Relaxed structures from a DFT study of interstitial N in Dy2O3 (Ia-3)

They can include metastable forms and reference structures, such as a clean host or a free molecule. Learned potentials proposed many of the starting structures, and made any amorphous part.

A periodic cell (Dy32NO48, charge -3), relaxed in HSE06:
81
Lattice="0 0 -10.5989 0 10.5989 0 10.5989 0 0" pbc="T T T"
Dy 7.949 2.232 -10.56
Dy 2.668 8.22 -10.58
Dy 0.014 10.521 -10.569
O 3.783 1.312 -9.557
O 1.5 6.598 -9.558
O 6.789 3.877 -9.527
O 9.12 9.138 -9.544
O 9.584 1.431 -9.207
O 1.053 3.739 -9.226
O 6.349 6.726 -9.221
O 4.271 9.045 -9.224
O 6.658 0.985 -9.088
O 3.928 4.196 -9.107
O 9.234 6.267 -9.073
O 1.387 9.457 -9.064
Dy 5.3 2.591 -8.27
Dy 10.59 7.895 -8.257
Dy 2.324 5.243 -7.949
Dy 7.615 5.211 -7.9
Dy 2.965 10.548 -7.935
Dy 8.288 10.512 -7.945
Dy 0.009 2.571 -7.602
Dy 5.312 7.88 -7.6
O 1.367 1.011 -6.778
O 9.251 4.188 -6.77
O 3.944 6.267 -6.786
O 6.651 9.486 -6.812
O 4.24 1.424 -6.691
O 6.326 3.735 -6.664
O 1.093 6.769 -6.686
O 9.54 9.062 -6.676
O 9.057 1.337 -6.499
O 1.529 3.887 -6.357
O 3.781 9.149 -6.384
O 6.79 6.59 -6.346
Dy 2.662 2.249 -5.309
Dy 5.343 5.219 -5.286
Dy 0.018 5.279 -5.311
Dy 2.657 7.572 -5.277
Dy 5.271 10.516 -5.299
Dy 7.992 8.242 -5.243
Dy 10.401 0.077 -5.074
Dy 8.086 2.844 -5.146
O 6.589 1.365 -4.365
O 3.813 3.876 -4.25
O 9.097 6.569 -4.295
O 1.54 9.187 -4.221
O 1.22 1.48 -3.88
O 9.681 3.964 -3.866
O 4.279 6.741 -3.918
O 6.283 9.061 -3.939
O 3.926 0.963 -3.789
O 9.141 1.45 -3.823
O 6.698 4.194 -3.758
O 1.418 6.279 -3.839
N 9.208 9.326 -3.738
Dy 5.288 2.577 -3.003
Dy 0.006 7.898 -2.977
Dy 7.749 0.062 -2.787
Dy 2.984 5.24 -2.649
Dy 8.322 5.266 -2.649
Dy 2.321 10.534 -2.639
Dy 10.458 2.468 -2.389
Dy 5.336 7.93 -2.302
O 1.378 4.221 -1.486
O 6.67 6.293 -1.487
O 3.941 9.495 -1.479
O 6.324 1.495 -1.354
O 4.243 3.751 -1.363
O 9.178 0.911 -1.26
O 9.56 6.718 -1.34
O 1.083 9.019 -1.324
O 1.474 1.298 -1.027
O 9.07 3.852 -1.027
O 3.813 6.611 -1.034
O 6.782 9.161 -0.991
Dy 2.619 2.928 -0.028
Dy 5.312 5.232 -0.004
Dy 10.597 5.209 -0.012
Dy 7.952 7.556 -0.003
Dy 5.327 10.549 -0.022

A periodic cell (Dy32NO48, charge +3), relaxed in DD-RSH-CAM:
81
Lattice="0 0 -10.5989 0 10.5989 0 10.5989 0 0" pbc="T T T"
O 3.842 1.371 -9.575
O 6.778 3.924 -9.56
O 1.451 6.806 -9.492
O 9.171 9.19 -9.529
O 9.562 1.53 -9.311
O 1.037 3.864 -9.253
O 6.32 6.8 -9.233
O 4.198 9.084 -9.243
O 6.679 1.038 -9.099
O 3.914 4.254 -9.117
O 9.181 6.269 -9.11
O 1.172 9.879 -8.689
Dy 5.318 2.687 -8.307
Dy 10.438 7.751 -8.207
N 0.485 0.001 -7.951
Dy 7.538 5.298 -7.95
Dy 3.342 0 -7.949
Dy 8.323 0.002 -7.949
Dy 2.317 5.3 -7.95
Dy 10.435 2.848 -7.694
Dy 5.316 7.911 -7.592
O 1.172 0.721 -7.213
O 9.182 4.331 -6.788
O 3.914 6.344 -6.782
O 6.68 9.56 -6.803
O 4.197 1.516 -6.657
O 6.319 3.8 -6.666
O 1.036 6.736 -6.647
O 9.562 9.07 -6.591
O 9.172 1.41 -6.369
O 1.45 3.792 -6.41
O 6.779 6.676 -6.34
O 3.843 9.228 -6.324
Dy 7.929 3.001 -5.293
Dy 0.006 5.278 -5.252
Dy 5.301 5.318 -5.289
Dy 2.639 7.614 -5.29
Dy 7.921 8.25 -5.275
Dy 5.338 10.597 -5.259
Dy 2.722 2.4 -5.207
Dy 10.43 10.578 -5.1
O 6.81 1.374 -4.26
O 3.801 3.94 -4.246
O 9.121 6.662 -4.248
O 1.457 9.254 -4.249
O 1.067 1.508 -4.001
O 9.54 3.792 -3.933
O 4.24 6.8 -3.927
O 6.34 9.102 -3.93
O 3.948 1.068 -3.786
O 6.666 4.258 -3.805
O 1.379 6.343 -3.793
O 9.194 9.523 -3.723
Dy 5.32 2.669 -2.964
Dy 0.005 7.909 -2.967
Dy 2.339 0.002 -2.65
Dy 7.556 0 -2.65
Dy 2.994 5.298 -2.651
Dy 8.277 5.301 -2.651
Dy 0.008 2.691 -2.334
Dy 5.322 7.93 -2.337
O 9.194 1.077 -1.579
O 1.379 4.259 -1.506
O 6.666 6.341 -1.495
O 3.948 9.53 -1.517
O 6.34 1.497 -1.372
O 4.242 3.801 -1.373
O 9.541 6.806 -1.368
O 1.068 9.09 -1.3
O 1.455 1.345 -1.051
O 9.12 3.937 -1.055
O 3.8 6.66 -1.056
O 6.809 9.226 -1.04
Dy 10.429 0.019 -0.201
Dy 2.723 8.2 -0.093
Dy 5.336 0.004 -0.044
Dy 7.921 2.35 -0.024
Dy 2.64 2.985 -0.012
Dy 0.004 5.32 -0.047
Dy 5.301 5.283 -0.011
Dy 7.929 7.599 -0.011

A periodic cell (Dy32NO48, charge +2, net moment 1 μB), relaxed in DD-RSH-CAM:
81
Lattice="0 0 -10.5989 0 10.5989 0 10.5989 0 0" pbc="T T T"
O 3.866 1.4 -9.62
O 6.789 3.938 -9.571
O 1.455 6.797 -9.506
O 9.145 9.22 -9.539
O 9.508 1.509 -9.254
O 1.024 3.86 -9.26
O 4.224 9.086 -9.275
O 6.326 6.806 -9.242
O 6.645 1.036 -9.114
O 3.909 4.273 -9.119
O 9.201 6.322 -9.098
O 1.191 9.95 -8.652
Dy 5.322 2.701 -8.321
Dy 10.47 7.857 -8.204
Dy 3.353 0.032 -7.989
Dy 2.291 5.311 -7.954
Dy 7.563 5.309 -7.955
Dy 8.254 10.585 -7.942
Dy 10.468 2.781 -7.696
Dy 5.286 7.906 -7.606
N 0.948 10.363 -7.418
O 1.383 1.005 -7.227
O 9.187 4.303 -6.794
O 3.894 6.338 -6.792
O 6.608 9.555 -6.808
O 4.252 1.529 -6.667
O 6.335 3.799 -6.681
O 1.017 6.762 -6.647
O 9.377 9.006 -6.628
O 9.159 1.372 -6.373
O 1.455 3.843 -6.395
O 6.746 6.656 -6.353
O 3.821 9.229 -6.337
Dy 2.674 2.347 -5.265
Dy 7.934 2.987 -5.305
Dy 5.275 5.285 -5.309
Dy 10.591 5.281 -5.268
Dy 2.63 7.619 -5.3
Dy 7.873 8.221 -5.262
Dy 5.309 10.591 -5.26
Dy 10.473 10.5 -5.225
O 6.801 1.368 -4.265
O 3.769 3.912 -4.271
O 9.102 6.653 -4.237
O 1.461 9.22 -4.222
O 1.023 1.474 -4.022
O 9.53 3.788 -3.936
O 4.243 6.79 -3.94
O 6.322 9.117 -3.916
O 3.91 1.058 -3.798
O 6.652 4.25 -3.815
O 1.365 6.343 -3.795
O 9.205 9.518 -3.772
Dy 5.297 2.657 -2.992
Dy 10.588 7.917 -2.96
Dy 2.301 0.001 -2.654
Dy 7.592 0.002 -2.66
Dy 2.986 5.29 -2.671
Dy 8.27 5.29 -2.651
Dy 0.002 2.671 -2.342
Dy 5.312 7.933 -2.34
O 9.221 1.058 -1.528
O 1.367 4.265 -1.516
O 6.66 6.345 -1.502
O 3.929 9.532 -1.536
O 6.353 1.505 -1.396
O 4.246 3.807 -1.386
O 9.527 6.799 -1.367
O 1.049 9.096 -1.27
O 1.473 1.371 -1.061
O 9.116 3.929 -1.054
O 3.785 6.663 -1.067
O 6.809 9.231 -1.06
Dy 5.329 0.012 -0.082
Dy 10.498 0.058 -0.08
Dy 2.716 8.211 -0.08
Dy 7.928 2.333 -0.02
Dy 2.637 3.003 -0.018
Dy 5.298 5.296 -0.019
Dy 10.593 5.33 -0.035
Dy 7.935 7.614 -0.01

A periodic cell (Dy32NO48, charge +1), relaxed in DD-RSH-CAM:
81
Lattice="0 0 -10.5989 0 10.5989 0 10.5989 0 0" pbc="T T T"
O 3.837 1.401 -9.61
O 6.776 3.946 -9.568
O 9.11 9.24 -9.559
O 1.46 6.788 -9.512
O 9.483 1.527 -9.258
O 1.016 3.849 -9.258
O 4.241 9.075 -9.255
O 6.336 6.798 -9.239
O 6.639 1.051 -9.117
O 3.9 4.278 -9.119
O 9.215 6.357 -9.089
O 1.193 9.941 -8.802
Dy 5.297 2.689 -8.318
Dy 10.51 7.951 -8.212
Dy 2.276 5.311 -7.957
Dy 7.586 5.31 -7.956
Dy 8.238 10.588 -7.953
Dy 3.284 10.588 -7.93
Dy 10.503 2.714 -7.684
Dy 5.307 7.912 -7.595
N 1.193 10.143 -7.383
O 1.333 0.958 -7.113
O 9.199 4.273 -6.804
O 3.894 6.335 -6.804
O 6.622 9.563 -6.801
O 4.273 1.523 -6.652
O 6.338 3.799 -6.685
O 1.013 6.773 -6.66
O 9.342 9.001 -6.646
O 9.12 1.359 -6.376
O 1.46 3.851 -6.391
O 6.754 6.645 -6.345
O 3.905 9.196 -6.287
Dy 2.662 2.321 -5.292
Dy 7.939 2.982 -5.309
Dy 5.264 5.279 -5.315
Dy 10.588 5.287 -5.289
Dy 2.631 7.634 -5.317
Dy 7.877 8.232 -5.26
Dy 10.531 10.486 -5.342
Dy 5.327 10.597 -5.257
O 3.758 3.909 -4.269
O 6.806 1.379 -4.244
O 9.101 6.656 -4.238
O 1.471 9.215 -4.221
O 1.016 1.469 -4.027
O 9.526 3.802 -3.941
O 4.24 6.79 -3.939
O 6.329 9.12 -3.899
O 3.909 1.058 -3.795
O 6.646 4.256 -3.818
O 1.358 6.347 -3.809
O 9.222 9.532 -3.804
Dy 5.292 2.659 -2.991
Dy 10.589 7.935 -2.969
Dy 2.286 0.003 -2.663
Dy 7.615 0.004 -2.66
Dy 2.972 5.303 -2.67
Dy 8.264 5.295 -2.653
Dy 10.59 2.668 -2.353
Dy 5.29 7.947 -2.329
O 9.214 1.076 -1.519
O 1.356 4.269 -1.516
O 6.649 6.353 -1.505
O 3.914 9.55 -1.521
O 6.338 1.501 -1.393
O 4.239 3.817 -1.386
O 9.522 6.806 -1.372
O 1.034 9.108 -1.281
O 1.469 1.387 -1.08
O 9.109 3.943 -1.054
O 3.767 6.682 -1.053
O 6.795 9.236 -1.058
Dy 5.307 0.019 -0.053
Dy 10.518 0.068 -0.049
Dy 7.916 2.343 -0.026
Dy 2.632 3 -0.013
Dy 5.285 5.309 -0.012
Dy 10.59 5.341 -0.022
Dy 7.934 7.622 -0.005
Dy 2.691 8.254 -0.047

A periodic cell (Dy32NO48, net moment 1 μB), relaxed in DD-RSH-CAM:
81
Lattice="0 0 -10.5989 0 10.5989 0 10.5989 0 0" pbc="T T T"
Dy 10.586 0.02 -10.596
Dy 2.637 2.96 -10.588
Dy 5.323 5.272 -10.573
O 3.792 1.34 -9.562
O 1.49 6.667 -9.563
O 9.089 9.22 -9.563
O 6.812 3.9 -9.537
O 1.026 3.812 -9.252
O 4.214 9.067 -9.269
O 9.516 1.511 -9.238
O 6.354 6.774 -9.224
O 6.65 1.021 -9.138
O 3.921 4.227 -9.084
O 9.241 6.32 -9.128
O 1.355 9.528 -9.127
Dy 5.293 2.62 -8.297
Dy 10.586 7.938 -8.308
Dy 2.291 5.291 -7.965
Dy 7.612 5.289 -7.965
Dy 2.967 10.573 -7.986
Dy 8.265 10.592 -7.978
Dy 10.579 2.657 -7.639
Dy 5.276 7.931 -7.648
O 1.352 1.049 -6.847
O 9.214 4.258 -6.791
O 3.91 6.341 -6.809
O 6.63 9.549 -6.835
O 4.232 1.472 -6.691
O 6.344 3.781 -6.684
O 9.525 9.091 -6.702
O 1.041 6.797 -6.645
O 9.079 1.373 -6.38
O 1.463 3.932 -6.357
O 6.773 6.659 -6.373
O 3.772 9.203 -6.366
Dy 10.581 10.598 -5.352
Dy 2.628 2.301 -5.327
Dy 7.933 2.971 -5.308
Dy 5.289 5.279 -5.327
Dy 10.529 5.291 -5.342
Dy 2.665 7.624 -5.322
Dy 7.902 8.297 -5.341
Dy 5.268 10.583 -5.317
O 6.769 1.354 -4.284
O 3.829 3.875 -4.288
O 9.033 6.681 -4.279
O 1.445 9.199 -4.281
O 1.026 1.48 -3.962
O 9.541 3.803 -3.949
O 4.23 6.761 -3.933
O 6.309 9.087 -3.947
O 9.152 9.631 -3.882
O 3.901 1.022 -3.827
O 6.653 4.234 -3.816
N 1.304 6.28 -3.673
Dy 5.299 2.604 -3.021
Dy 10.444 8.054 -2.989
Dy 7.57 0 -2.663
Dy 8.263 5.291 -2.665
Dy 2.269 10.587 -2.672
Dy 3.128 5.189 -2.581
O 1.577 6.754 -2.469
Dy 10.597 2.636 -2.332
Dy 5.292 7.918 -2.311
O 9.207 1.038 -1.518
O 1.415 4.167 -1.512
O 6.661 6.313 -1.5
O 3.896 9.526 -1.539
O 6.328 1.472 -1.39
O 9.477 6.809 -1.394
O 0.957 9.191 -1.384
O 4.303 3.732 -1.339
O 1.492 1.363 -1.056
O 9.113 3.929 -1.072
O 6.778 9.206 -1.065
O 3.896 6.643 -0.976
Dy 0.037 5.326 -0.086
Dy 2.602 8.258 -0.086
Dy 7.938 2.305 -0.028
Dy 7.935 7.599 -0.001
Dy 5.271 10.574 -0.023

A periodic cell (Dy32NO48, charge -1), relaxed in DD-RSH-CAM:
81
Lattice="0 0 -10.5989 0 10.5989 0 10.5989 0 0" pbc="T T T"
Dy 10.579 0.026 -10.594
Dy 2.639 2.967 -10.583
Dy 5.322 5.265 -10.58
O 3.781 1.334 -9.554
O 1.474 6.658 -9.574
O 9.078 9.228 -9.564
O 6.811 3.892 -9.53
O 4.193 9.049 -9.275
O 9.502 1.517 -9.231
O 1.024 3.8 -9.235
O 6.351 6.774 -9.222
O 6.635 1.01 -9.138
O 3.923 4.223 -9.083
O 9.225 6.331 -9.113
O 1.348 9.529 -9.136
Dy 5.287 2.613 -8.292
Dy 10.59 7.941 -8.3
Dy 2.291 5.304 -7.951
Dy 2.956 10.551 -7.971
Dy 8.252 10.588 -7.972
Dy 7.612 5.285 -7.946
Dy 10.569 2.664 -7.621
Dy 5.249 7.919 -7.634
O 1.339 1.044 -6.842
O 9.216 4.259 -6.785
O 3.902 6.325 -6.788
O 6.625 9.538 -6.832
O 4.225 1.468 -6.689
O 6.349 3.763 -6.689
O 1.048 6.804 -6.689
O 9.508 9.093 -6.701
O 9.059 1.374 -6.386
O 1.476 3.919 -6.368
O 6.763 6.656 -6.376
O 3.781 9.203 -6.362
Dy 10.556 0.001 -5.335
Dy 2.623 2.296 -5.325
Dy 7.939 2.977 -5.303
Dy 0.004 5.316 -5.283
Dy 5.285 5.259 -5.325
Dy 7.901 8.284 -5.326
Dy 5.263 10.574 -5.314
Dy 2.641 7.589 -5.215
O 6.771 1.349 -4.273
O 3.811 3.869 -4.277
O 9.014 6.666 -4.282
O 1.436 9.274 -4.341
O 1.014 1.503 -3.956
O 9.526 3.78 -3.938
O 4.353 6.721 -3.945
O 6.312 9.094 -3.937
O 9.165 9.589 -3.858
O 3.895 1.016 -3.824
O 6.654 4.217 -3.804
N 1.308 6.261 -3.8
Dy 5.281 2.608 -3.013
Dy 10.513 7.968 -2.992
O 1.922 7.097 -2.772
Dy 8.272 5.285 -2.672
Dy 2.248 10.579 -2.683
Dy 7.578 10.583 -2.661
Dy 3.05 5.231 -2.606
Dy 10.595 2.654 -2.322
Dy 5.286 7.9 -2.308
O 9.204 1.051 -1.517
O 1.393 4.207 -1.469
O 6.68 6.312 -1.49
O 3.887 9.526 -1.545
O 6.316 1.462 -1.385
O 9.51 6.79 -1.377
O 0.934 9.209 -1.38
O 4.283 3.739 -1.342
O 1.487 1.377 -1.058
O 9.091 3.917 -1.059
O 6.773 9.203 -1.057
O 3.905 6.637 -0.956
Dy 2.576 8.239 -0.117
Dy 7.921 2.294 -0.024
Dy 0.003 5.3 -0.039
Dy 7.935 7.596 -0.001
Dy 5.251 10.558 -0.024

A periodic cell (Dy32NO48, charge -2, net moment 1 μB), relaxed in DD-RSH-CAM:
81
Lattice="0 0 -10.5989 0 10.5989 0 10.5989 0 0" pbc="T T T"
Dy 7.951 2.243 -10.56
Dy 5.313 5.234 -10.596
Dy 2.669 8.222 -10.573
Dy 0.007 10.531 -10.569
O 3.78 1.312 -9.557
O 1.497 6.599 -9.554
O 6.788 3.877 -9.522
O 9.119 9.142 -9.536
O 9.58 1.44 -9.212
O 1.058 3.742 -9.226
O 6.352 6.731 -9.218
O 4.264 9.051 -9.217
O 6.658 0.991 -9.09
O 3.925 4.196 -9.107
O 9.229 6.267 -9.076
O 1.384 9.461 -9.065
Dy 5.296 2.595 -8.271
Dy 10.591 7.889 -8.264
Dy 8.289 10.525 -7.959
Dy 2.319 5.24 -7.949
Dy 7.617 5.208 -7.905
Dy 2.963 10.554 -7.937
Dy 0.004 2.594 -7.613
Dy 5.301 7.88 -7.61
O 1.355 1.014 -6.769
O 9.242 4.189 -6.76
O 3.947 6.27 -6.79
O 6.653 9.484 -6.809
O 4.235 1.426 -6.69
O 6.34 3.728 -6.656
O 1.086 6.766 -6.682
O 9.533 9.062 -6.66
O 9.082 1.333 -6.507
O 3.781 9.152 -6.383
O 1.51 3.894 -6.346
O 6.803 6.606 -6.342
Dy 2.667 2.268 -5.308
Dy 5.345 5.217 -5.285
Dy 0.005 5.284 -5.313
Dy 2.667 7.562 -5.288
Dy 7.937 8.243 -5.304
Dy 5.258 10.53 -5.301
Dy 10.48 0.067 -5.163
Dy 8.085 2.806 -5.146
O 6.586 1.364 -4.334
O 3.82 3.884 -4.251
O 9.125 6.67 -4.242
O 1.535 9.177 -4.217
O 1.224 1.478 -3.902
O 9.638 3.934 -3.884
O 4.281 6.744 -3.92
O 6.312 9.069 -3.939
O 3.927 0.976 -3.791
O 9.17 1.302 -3.841
O 6.704 4.193 -3.765
O 1.423 6.274 -3.831
N 9.216 9.331 -3.686
Dy 5.279 2.599 -2.997
Dy 0.103 7.853 -2.925
Dy 7.644 0.077 -2.73
Dy 2.995 5.235 -2.641
Dy 8.315 5.274 -2.645
Dy 2.33 10.545 -2.644
Dy 10.45 2.441 -2.406
Dy 5.33 7.921 -2.302
O 1.374 4.212 -1.497
O 6.675 6.3 -1.482
O 3.942 9.493 -1.477
O 6.324 1.484 -1.361
O 4.239 3.755 -1.358
O 9.156 0.905 -1.27
O 9.576 6.716 -1.337
O 1.093 9.028 -1.325
O 1.462 1.302 -1.047
O 9.072 3.847 -1.05
O 3.816 6.617 -1.035
O 6.785 9.173 -1.007
Dy 2.615 2.925 -0.027
Dy 10.595 5.197 -0.009
Dy 7.958 7.558 -0.001
Dy 5.313 10.55 -0.007

A periodic cell (Dy32NO48, charge -3), relaxed in DD-RSH-CAM:
81
Lattice="0 0 -10.5989 0 10.5989 0 10.5989 0 0" pbc="T T T"
Dy 7.948 2.233 -10.561
Dy 2.667 8.22 -10.581
Dy 0.011 10.521 -10.572
O 3.784 1.313 -9.554
O 1.499 6.599 -9.555
O 6.787 3.876 -9.525
O 9.121 9.138 -9.54
O 9.581 1.429 -9.206
O 1.055 3.741 -9.224
O 6.351 6.724 -9.22
O 4.268 9.046 -9.222
O 6.659 0.988 -9.089
O 3.927 4.194 -9.109
O 9.233 6.27 -9.074
O 1.388 9.457 -9.068
Dy 5.3 2.589 -8.269
Dy 10.592 7.897 -8.256
Dy 2.324 5.242 -7.949
Dy 7.616 5.211 -7.9
Dy 2.965 10.546 -7.934
Dy 8.288 10.513 -7.944
Dy 0.008 2.571 -7.603
Dy 5.313 7.88 -7.601
O 1.37 1.017 -6.78
O 9.25 4.186 -6.77
O 3.942 6.269 -6.785
O 6.653 9.484 -6.809
O 4.237 1.422 -6.692
O 6.326 3.739 -6.667
O 1.094 6.765 -6.688
O 9.536 9.062 -6.678
O 9.06 1.337 -6.5
O 1.527 3.884 -6.36
O 3.785 9.148 -6.385
O 6.786 6.589 -6.349
Dy 2.661 2.249 -5.307
Dy 5.342 5.219 -5.285
Dy 0.019 5.276 -5.31
Dy 2.656 7.572 -5.279
Dy 5.273 10.519 -5.299
Dy 7.99 8.238 -5.243
Dy 10.406 0.077 -5.079
Dy 8.083 2.842 -5.149
O 6.588 1.367 -4.361
O 9.101 6.568 -4.293
O 3.814 3.875 -4.248
O 1.542 9.184 -4.217
O 1.221 1.478 -3.88
O 9.676 3.963 -3.866
O 4.276 6.739 -3.917
O 6.284 9.063 -3.939
O 3.925 0.966 -3.791
O 9.142 1.449 -3.826
O 6.699 4.193 -3.76
O 1.421 6.279 -3.843
N 9.209 9.325 -3.735
Dy 5.288 2.578 -3.002
Dy 0.01 7.893 -2.974
Dy 7.746 0.065 -2.783
Dy 2.983 5.24 -2.649
Dy 8.321 5.266 -2.648
Dy 2.321 10.535 -2.64
Dy 10.459 2.471 -2.391
Dy 5.336 7.931 -2.303
O 1.38 4.22 -1.482
O 6.671 6.295 -1.485
O 3.94 9.493 -1.477
O 6.323 1.496 -1.352
O 4.241 3.753 -1.364
O 9.178 0.918 -1.261
O 9.559 6.715 -1.34
O 1.087 9.022 -1.325
O 1.472 1.299 -1.029
O 9.072 3.852 -1.028
O 3.815 6.613 -1.036
O 6.778 9.159 -0.99
Dy 2.619 2.927 -0.027
Dy 5.313 5.232 -0.004
Dy 10.597 5.21 -0.012
Dy 7.954 7.558 -0.003
Dy 5.327 10.549 -0.021

A periodic cell (Dy32NO48, charge +2, atomic moments summing to 0.8 μB), relaxed in r2SCAN:
81
Lattice="0 0 -10.5989 0 10.5989 0 10.5989 0 0" pbc="T T T"
Dy 2.626 2.98 -10.595
Dy 5.274 5.313 -10.591
Dy 7.933 7.613 -10.593
O 3.831 1.375 -9.571
O 6.744 3.942 -9.55
O 1.453 6.751 -9.507
O 9.155 9.229 -9.526
O 9.385 1.594 -9.268
O 1.013 3.838 -9.248
O 6.333 6.795 -9.217
O 4.263 9.074 -9.23
O 6.611 1.037 -9.092
O 3.894 4.262 -9.109
O 9.184 6.296 -9.105
O 1.396 9.55 -8.673
N 0.984 0.252 -8.5
Dy 5.29 2.692 -8.296
Dy 10.471 7.814 -8.202
Dy 8.26 0.014 -7.954
Dy 2.288 5.288 -7.945
Dy 7.561 5.293 -7.945
Dy 3.346 10.573 -7.921
Dy 10.463 2.752 -7.689
Dy 5.322 7.895 -7.576
O 1.191 0.656 -7.211
O 9.196 4.283 -6.798
O 3.906 6.326 -6.778
O 6.652 9.562 -6.783
O 6.322 3.8 -6.66
O 4.227 1.51 -6.627
O 1.021 6.734 -6.639
O 9.511 9.085 -6.638
O 9.138 1.384 -6.357
O 1.45 3.803 -6.39
O 6.783 6.662 -6.325
O 3.871 9.2 -6.283
Dy 7.929 2.988 -5.289
Dy 5.293 5.304 -5.283
Dy 10.593 5.275 -5.262
Dy 2.635 7.599 -5.285
Dy 7.928 8.262 -5.281
Dy 2.715 2.387 -5.223
Dy 10.494 10.537 -5.215
Dy 5.333 10.585 -5.221
O 6.806 1.373 -4.24
O 3.782 3.937 -4.233
O 9.115 6.669 -4.242
O 1.47 9.227 -4.234
O 1.048 1.5 -4.026
O 9.526 3.8 -3.932
O 4.243 6.793 -3.914
O 6.352 9.097 -3.902
O 3.929 1.066 -3.768
O 6.656 4.256 -3.798
O 1.366 6.337 -3.787
O 9.216 9.54 -3.771
Dy 5.307 2.664 -2.961
Dy 0.003 7.926 -2.957
Dy 7.592 0.002 -2.64
Dy 2.978 5.312 -2.628
Dy 8.266 5.308 -2.646
Dy 2.303 10.597 -2.642
Dy 10.588 2.682 -2.34
Dy 5.296 7.945 -2.308
O 9.207 1.075 -1.523
O 1.362 4.256 -1.504
O 6.652 6.35 -1.483
O 3.912 9.539 -1.503
O 6.323 1.484 -1.386
O 4.238 3.813 -1.362
O 9.529 6.807 -1.364
O 1.027 9.123 -1.281
O 1.459 1.38 -1.079
O 9.101 3.942 -1.062
O 3.769 6.688 -1.029
O 6.802 9.23 -1.039
Dy 10.48 0.098 -0.072
Dy 5.314 0.008 -0.044
Dy 7.878 2.373 -0.03
Dy 10.59 5.315 -0.029
Dy 2.677 8.255 -0.03
